Trigonal PbTiCO from first principles

This crystal was derived from PbSnCO (P3m1; itself made from GaN by substitution) by replacing Sn by Ti.

Structure relaxed by rev-vdW-DF2 in the program VASP.

Computing times, on virtual CPUs of a shared server
Method | k-points | One run
rev-vdW-DF2 (VASP) | 9×9×5 | 60 s on 1 CPU
HSEsol (VASP) | 5×5×3 | 2.3 min on 4 CPUs
One run is the wall time to compute the 4-atom cell from scratch, at fixed geometry with those k-points, plus any analysis of its bands, orbitals and charges, which differs between methods.

A machine-learned potential finds that this structure, once disturbed, distorts and gains at least 195 meV per atom. The formation energy's elemental references include diamond-cubic C.

Formation energy (eV/atom): rev-vdW-DF2 gives −0.578
Volume per atom (Å³): rev-vdW-DF2 gives 16.34
Highest TO phonon at Γ (cm⁻¹): rev-vdW-DF2 gives 574

It has no band gap in rev-vdW-DF2.

At 0 K, rev-vdW-DF2 finds a vibration that is very soft or unstable.

data_PbTiCO
_symmetry_space_group_name_H-M 'P3m1'
_symmetry_Int_Tables_number 156
_cell_length_a 3.42
_cell_length_b 3.42
_cell_length_c 6.45
_cell_angle_alpha 90
_cell_angle_beta 90
_cell_angle_gamma 120
loop_
_atom_site_label
_atom_site_fract_x
_atom_site_fract_y
_atom_site_fract_z
C1 0 0 0.4164
O1 0.3333 0.6667 0.7931
Ti1 0.3333 0.6667 0.508
Pb1 0 0 0.0324

Ti has 3 C at 2.06 and 1 O at 1.84 Å; Pb has 1 C at 2.48 and 3 O at 2.51 Å.